Relaxed structures: CaMgTe2

One point defect at a time was put into strained CaMgTe2: Ca-on-Mg antisite; Ca vacancy; Mg interstitial. The perfect cell has 36 atoms. Its lattice was held, and the atoms relaxed.

CaMgTe2 (P3m1), under +1.2% of biaxial strain in the (0001) plane, relaxed in PBEsol (VASP):
{"group": "P3m1", "cell": {"a": 4.796, "c": 7.717}, "sites": [["Ca", "1b", "1/3", "2/3", 0.9968], ["Mg", "1c", "2/3", "1/3", 0.4945], ["Te", "1b", "1/3", "2/3", 0.3943], ["Te", "1c", "2/3", "1/3", 0.8544]]}

A neutral Ca-on-Mg antisite in CaMgTe2 (P3m1), under +1.2% of biaxial strain in the (0001) plane, 36-atom cell, relaxed in PBEsol (VASP):
{"group": "R3m", "cell": {"a": 14.388, "c": 23.151}, "sites": [["Ca", "3a", 0, 0, 0.9122], ["Ca", "9b", 0.094, 0.547, 0.425], ["Ca", "9b", 0.1055, 0.211, 0.1089], ["Ca", "9b", 0.1098, 0.2195, 0.4579], ["Mg", "3a", 0, 0, 0.2842], ["Mg", "3a", 0, 0, 0.626], ["Mg", "18c", 0.0113, 0.3413, 0.9436], ["Te", "3a", 0, 0, 0.0461], ["Te", "3a", 0, 0, 0.4054], ["Te", "3a", 0, 0, 0.7489], ["Te", "9b", 0.0871, 0.5435, 0.5599], ["Te", "9b", 0.108, 0.2159, 0.2414], ["Te", "9b", 0.1106, 0.5553, 0.2587], ["Te", "18c", 0.0188, 0.3462, 0.0634]]}

A neutral Ca vacancy in CaMgTe2 (P3m1), under +1.2% of biaxial strain in the (0001) plane, 36-atom cell, relaxed in PBEsol (VASP):
35
Lattice="-7.1938 4.1533 7.717 -7.1938 -4.1533 -7.717 0 -8.3066 7.717" pbc="T T T"
Te -4.747 -2.836 -4.813
Te -7.316 -6.854 -4.353
Te -7.391 -1.488 -1.272
Te -10.174 -4.721 -1.224
Te -11.583 -2.281 -1.224
Te -2.147 -1.499 -1.08
Te -4.776 -5.453 -0.992
Te -6.878 -9.498 -0.802
Ca -7.415 -6.51 -0.183
Ca -4.861 -2.571 -0.164
Te -9.524 -11.026 2.603
Te -7.237 -6.83 2.904
Te -9.708 -2.826 2.885
Te -4.906 -2.695 2.948
Te -7.194 1.268 2.948
Te -12.001 -7.046 3.364
Te -2.395 -6.91 3.418
Mg -7.159 -9.66 3.717
Mg -2.613 -1.167 3.653
Mg -4.899 -5.415 3.835
Mg -7.4 -1.493 3.834
Mg -9.572 -5.425 3.93
Mg -11.891 -1.408 3.93
Te -4.779 -5.247 6.637
Te -9.518 -5.547 6.725
Te -7.423 -1.506 6.704
Ca -2.289 -6.849 7.175
Ca -11.752 -7.304 7.534
Ca -7.064 -7.062 7.553
Ca -9.763 -2.857 8.026
Ca -4.948 -2.573 7.967
Ca -7.11 1.171 7.967
Mg -4.724 -5.817 11.37
Mg -9.546 -5.672 11.552
Mg -7.146 -1.346 11.858

A neutral Mg interstitial in CaMgTe2 (P3m1), under +1.2% of biaxial strain in the (0001) plane, 36-atom cell, relaxed in PBEsol (VASP):
{"group": "R3m", "cell": {"a": 14.388, "c": 23.151}, "sites": [["Ca", "9b", 0.1988, 0.0994, 0.9894], ["Ca", "9b", 0.2204, 0.4409, 0.3254], ["Ca", "9b", 0.2213, 0.4427, 0.0083], ["Mg", "3a", 0, 0, 0.0762], ["Mg", "9b", 0.1056, 0.5528, 0.1711], ["Mg", "9b", 0.11, 0.2199, 0.8239], ["Mg", "9b", 0.1111, 0.5555, 0.8368], ["Te", "9b", 0.0921, 0.5461, 0.6086], ["Te", "9b", 0.0994, 0.5497, 0.2905], ["Te", "9b", 0.1057, 0.2113, 0.289], ["Te", "9b", 0.2189, 0.1095, 0.1267], ["Te", "9b", 0.2211, 0.4422, 0.4591], ["Te", "9b", 0.2218, 0.1109, 0.4743]]}
